YBi3S4Se2 (Pm)

YBi3S4Se2 was derived from Bi2S2Se (R-3m) by replacing 25% of the Bi by Y in an ordered pattern.

Our DFT code relaxed the cell in r2SCAN+D3(BJ), with our DFT code's soft PAW datasets, plane waves to 500 eV, Gaussian smearing of 0.02 eV. A copy was also relaxed with the hybrid HSE06+D3(BJ) (our DFT code) and rVV10 (our DFT code).

Computing times, on virtual CPUs of a shared AMD EPYC server
Method | k-points | One run
r2SCAN+D3(BJ) (our DFT code) | 6×4×3 | 81 s on 1 CPU
rVV10 (our DFT code) | 6×4×3 | 65 s on 1 CPU
GLLB-SC (GPAW) | 6×4×3 | not given
MGGAC (VASP) | 6×4×3 | not given
HISS+SOC (our DFT code) | 4×2×2 | 3.9 min on 4 CPUs
HSE06+D3(BJ) (our DFT code) | 4×2×2 | 70 s on 1 CPU
One run is the wall time to compute the 10-atom cell from scratch, at fixed geometry with those k-points, plus any analysis of its bands, orbitals and charges, which differs between methods. Semilocal runs correct the energies, forces and stresses of HSE06+D3(BJ) (our DFT code) for a coarse k-mesh, and a single run's time leaves them out.

Spin-orbit coupling is left out of the properties listed below, though the crystal holds Bi. The formation energy's elemental references include the S8 molecule. HSE06+D3(BJ) (our DFT code): In tests on layered crystals, this functional made a layer's own lattice about 1% too small, and put the layers about 3% too close. The HSE06+D3(BJ) k-mesh is coarse, which can put its gap about 0.05 eV off.

data_YBi3S4Se2
_symmetry_space_group_name_H-M 'Pm'
_symmetry_Int_Tables_number 6
_cell_length_a 7.076
_cell_length_b 4.051
_cell_length_c 9.722
_cell_angle_alpha 90
_cell_angle_beta 104.3
_cell_angle_gamma 90
loop_
_atom_site_label
_atom_site_fract_x
_atom_site_fract_y
_atom_site_fract_z
S1 0.7876 0 0.3524
S2 0.2796 0.5 0.353
S3 0.217 0 0.6581
S4 0.7213 0.5 0.6509
Se1 0.0086 0 0.9913
Se2 0.4881 0.5 0.9971
Y1 0.1013 0.5 0.7966
Bi1 0.594 0 0.7883
Bi2 0.9031 0.5 0.2078
Bi3 0.3994 0 0.2046

Property | Method and value
Band gap (eV) | r2SCAN+D3(BJ) gives 1.39, HSE06+D3(BJ) gives 1.56, rVV10 gives 1.00
Formation energy (eV/atom) | r2SCAN+D3(BJ) gives −0.922, HSE06+D3(BJ) gives −0.915, rVV10 gives −0.839
Volume per atom (Å³) | r2SCAN+D3(BJ) gives 27.00, HSE06+D3(BJ) gives 25.61, rVV10 gives 27.73
Bulk modulus (GPa) | HSE06+D3(BJ) gives 42, rVV10 gives 36

In r2SCAN+D3(BJ) the gap is indirect; the valence edge is mainly S p; the conduction edge is mainly Bi p. GLLB-SC in the program GPAW disagrees on the band gap, giving 2.08 eV.

At 0 K, r2SCAN+D3(BJ) finds no imaginary vibration at the zone centre.